Computed properties of NaLiMg2V2O8 (Amm2)

This crystal was built from LiMgVO4 (Cmcm) by replacing 50% of the Li by Na in an ordered pattern.

PBE: plane-wave DFT (VASP), gave the structure
PBE0: hybrid DFT (VASP), at the PBE geometry
CHGNet 0.3.0: machine-learned potential, relaxed for itself
rSCAN: meta-GGA DFT (VASP), at the PBE geometry

Computing times, on virtual CPUs of a shared server
Method | k-points | One run
PBE (VASP) | 5×5×4 | 4.7 min on 1 CPU
rSCAN (VASP) | 5×5×4 | 3.6 min on 2 CPUs
PBE0 (VASP) | 3×3×2 | 6.9 min on 4 CPUs
CHGNet 0.3.0 | n/a | under 1 s on 1 CPU
One run is the wall time to compute the 14-atom cell from scratch, at fixed geometry with those k-points, plus any analysis of its bands, orbitals and charges, which differs between methods.

data_NaLiMg2V2O8
_symmetry_space_group_name_H-M 'Amm2'
_symmetry_Int_Tables_number 38
_cell_length_a 6.591
_cell_length_b 5.68
_cell_length_c 8.777
_cell_angle_alpha 90
_cell_angle_beta 90
_cell_angle_gamma 90
loop_
_atom_site_label
_atom_site_fract_x
_atom_site_fract_y
_atom_site_fract_z
Na1 0 0 0.8212
Li1 0.5 0 0.164
O1 0.2121 0 0.2645
O2 0.5 0.2533 0.474
O3 0 0.2522 0.0366
O4 0.3011 0 0.7308
Mg1 0.2547 0 0.4995
V1 0 0 0.1533
V2 0.5 0 0.8506

Na has 4 O at 2.14 to 2.37 Å; Li has 4 O at 2.09 to 2.18 Å; Mg has 6 O at 2.05 to 2.22 Å.

Property | Method and value
Band gap (eV) | PBE gives 3.49, PBE0 gives 5.80, rSCAN gives 3.80
Formation energy (eV/atom) | PBE gives −2.493
Volume per atom (Å³) | PBE gives 11.74, CHGNet 0.3.0 gives 11.93
Mean static permittivity | PBE gives 12.2
Bulk modulus (GPa) | CHGNet 0.3.0 gives 72
Long-wavelength refractive index | PBE gives 1.86

In PBE the gap is direct; the valence edge is mainly O p; the conduction edge is mainly V d.

At 0 K, PBE finds no imaginary vibration at the zone centre. Its PBE energy of mixing from LiMgVO4 and NaMgVO4 in the Cmcm structure is +16 meV/atom.